Computed properties of CaAl2Cu4 (I4/mmm)

This crystal was derived from CaMg2Cu4 (I4/mmm) by replacing Mg by Al.

How was it computed?
The geometry is from r2SCAN (our DFT code, 500 eV cutoff) under symmetry constraints. Values from PBEsol (our DFT code) and the machine-learned potential PET-OMAD-S follow a separate relaxation.

Computing times, on virtual CPUs of a shared AMD EPYC server
Method | k-points | One run
r2SCAN (our DFT code) | 9×9×9 | 57 s on 1 CPU
PBEsol (our DFT code) | 9×9×9 | 41 s on 1 CPU
r2SCAN+D4 (VASP) | 9×9×9 | not given
r2SCAN-L (VASP) | 9×9×9 | not given
HSE06 (our DFT code) | 7×7×7 | 56 s on 4 CPUs
PET-OMAD-S | n/a | under 1 s on 1 CPU
One run is the wall time to compute the 7-atom cell from scratch, at fixed geometry with those k-points, plus any analysis of its bands, orbitals and charges, which differs between methods.

The resistivity is only the part that phonons cause in a perfect, ordered crystal, by the Boltzmann equation with harmonic phonons and no thermal expansion. In tests, half of 74 compounds measured 1.1 to 2 times r2SCAN's value, or 1.2 to 2.1 times PBEsol's, in part from their defects. A quarter measured more, carbides often several times as much, and a few about a third less than was computed. The mean over directions is the inverse of the mean conductivity, and is near a polycrystal's value.

Where are the atoms?
The crystal is tetragonal (I4/mmm). Its primitive cell in POSCAR format:
CaAl2Cu4
1.0
-3.1751 3.1751 2.5834
3.1751 -3.1751 2.5834
3.1751 3.1751 -2.5834
Al Ca Cu
2 1 4
Direct
0.75 0.25 0.5
0.25 0.75 0.5
0 0 0
0.309 0.309 0.618
0.691 0.691 0.382
0.309 0.691 0
0.691 0.309 0

What does the calculation predict?
Property | Method and value
Formation energy (eV/atom) | r2SCAN gives −0.249, PBEsol gives −0.235, PET-OMAD-S gives −0.239
Volume per atom (Å³) | r2SCAN gives 14.88, PBEsol gives 14.68, PET-OMAD-S gives 14.68
Resistivity from phonons at 300 K (mean over directions), in μΩ cm | r2SCAN gives 9.5, PBEsol gives 9.7
Bulk modulus (GPa) | PBEsol gives 103, PET-OMAD-S gives 95

It has no band gap in r2SCAN. It has none in HSE06 either.

What is known of its stability?
At 0 K, r2SCAN finds no imaginary vibration in a supercell of 56 atoms.